Relaxed structures: Ru3Co6Cu5

In Ru3Co6Cu5, every Cu atom was replaced by Ni or Ag. Each began in the structure of Ru3Co6Cu5, and the atoms and the lattice relaxed within its symmetry.

Ru3Co6Ag5 (P3m1), held on the lattice of Ru3Co6Cu5, spin-polarized, relaxed in PBEsol (VASP) (doubtful):
{"group": "P3m1", "cell": {"a": 2.555, "c": 28.483}, "sites": [["Ag", "1b", "1/3", "2/3", 0.0362], ["Ag", "1b", "1/3", "2/3", 0.469], ["Ag", "1c", "2/3", "1/3", 0.3887], ["Ag", "1c", "2/3", "1/3", 0.6869], ["Ag", "1c", "2/3", "1/3", 0.9558], ["Co", "1b", "1/3", "2/3", 0.6138], ["Co", "1b", "1/3", "2/3", 0.7599], ["Co", "1b", "1/3", "2/3", 0.8829], ["Co", "1c", "2/3", "1/3", 0.1092], ["Co", "1c", "2/3", "1/3", 0.2428], ["Co", "1c", "2/3", "1/3", 0.8214], ["Ru", "1b", "1/3", "2/3", 0.1754], ["Ru", "1b", "1/3", "2/3", 0.309], ["Ru", "1c", "2/3", "1/3", 0.549]]}
